Crystal record: VZrTaO6 (P42nm)

This crystal was modelled from VTiTaO6 (P42nm) by replacing Ti by Ru, then replacing Ru by Zr.

Method
r2SCAN: meta-GGA DFT (our DFT code), gave the structure
HSE06: hybrid DFT (our DFT code), at the r2SCAN geometry
PBEsol: plane-wave DFT (our DFT code), relaxed for itself
PET-OMat-S: machine-learned potential, relaxed for itself

Computing times, on virtual CPUs of a shared Intel Xeon server
Method | k-points | One run
r2SCAN (our DFT code) | 7×7×4 | 3.2 min on 4 CPUs
r2SCAN (VASP) | 7×7×4 | not given
PBEsol (our DFT code) | 7×7×4 | 2.4 min on 2 CPUs
r2SCAN (our DFT code, second run) | 7×7×4 | 5.4 min on 1 CPU
HSE06 (our DFT code) | 7×7×4 | 3.1 min on 16 CPUs
PET-OMat-S | n/a | under 1 s on 1 CPU
PBEsol+DMFT (w2dynamics) | 8×8×4 | not given
One run is the wall time to compute the 18-atom cell from scratch, at fixed geometry with those k-points, plus any analysis of its bands, orbitals and charges, which differs between methods. DMFT's k-points and times are for primitive cells, which can have fewer atoms, and one run covers its bands and all the iterations of its loop.

The density of states is a broadened average over interpolated bands, and can be 20% or more from the value at the Fermi level itself. Bulk VZrTaO6 was computed with parallel spins. At its relaxed geometry under PBEsol, one antiparallel start ends about 35 meV per magnetic atom higher, and no other order was tried.

Structure
The crystal is tetragonal, P42nm (No. 102), with a = 4.742 Å, c = 9.334 Å. Its sites are O 4c (0.199, 0.199, 0.178), 4c (0.204, 0.204, 0.832), 4c (0.190, 0.190, 0.500); Zr 2a (0, 0, 0.000); V 2a (0, 0, 0.670); Ta 2a (0, 0, 0.337).

Properties
Property | Method and value
Band gap (eV) | r2SCAN gives 0.70, HSE06 gives 2.86, PBEsol gives 0.00
Formation energy (eV/atom) | r2SCAN gives −3.172, PBEsol gives −2.894
Spin moment per atom (μB) | r2SCAN gives 0.22, HSE06 gives 0.22, PBEsol gives 0.22
Volume per atom (Å³) | r2SCAN gives 11.66, PBEsol gives 11.48, PET-OMat-S gives 12.05
Bulk modulus (GPa) | PET-OMat-S gives 201
Density of states within 0.4 eV of E_F (states/eV per atom) | PBEsol gives 0.38

In r2SCAN the valence edge is mainly V d; the conduction edge is mainly V d. Dynamical mean-field theory (PBEsol+DMFT in w2dynamics; U = 5.8 eV and J = 0.64 eV on V d; a static U of 8 eV on O p) describes the paramagnet at 600 K. Such results depend on U and J, and a gap is typically 0.6 eV off. The paramagnet is an insulator, whose states are 84% V d just below the gap and 80% just above. It has a gap of about 1.6 eV and unscreened d moments of up to 1.9 μB.

Stability
At 0 K, PET-OMat-S finds no imaginary vibration in a supercell of 72 atoms.